Relaxed structures: SnGe

In SnGe, every Sn atom was replaced by Si, Ti or Pb. Each began in the structure of SnGe, and the atoms and the lattice relaxed within its symmetry.

TiGe (F-43m), unstable to distortion according to a learned potential, relaxed in PBEsol (VASP):
{"group": "F-43m", "cell": {"a": 5.761}, "sites": [["Ge", "4d", 0.25, 0.25, 0.75], ["Ti", "4a", 0, 0, 0]]}

TiGe (F-43m), held on the lattice of SnGe, relaxed in PBEsol (VASP):
{"group": "F-43m", "cell": {"a": 6.113}, "sites": [["Ge", "4d", 0.25, 0.25, 0.75], ["Ti", "4a", 0, 0, 0]]}

TiGe (F-43m), held on the lattice of SnGe, relaxed in r2SCAN (VASP):
{"group": "F-43m", "cell": {"a": 6.13}, "sites": [["Ge", "4d", 0.25, 0.25, 0.75], ["Ti", "4a", 0, 0, 0]]}

TiGe (F-43m), held on the lattice of SnGe, relaxed in LDA (CP2K):
{"group": "F-43m", "cell": {"a": 6.018}, "sites": [["Ge", "4d", 0.25, 0.25, 0.75], ["Ti", "4a", 0, 0, 0]]}
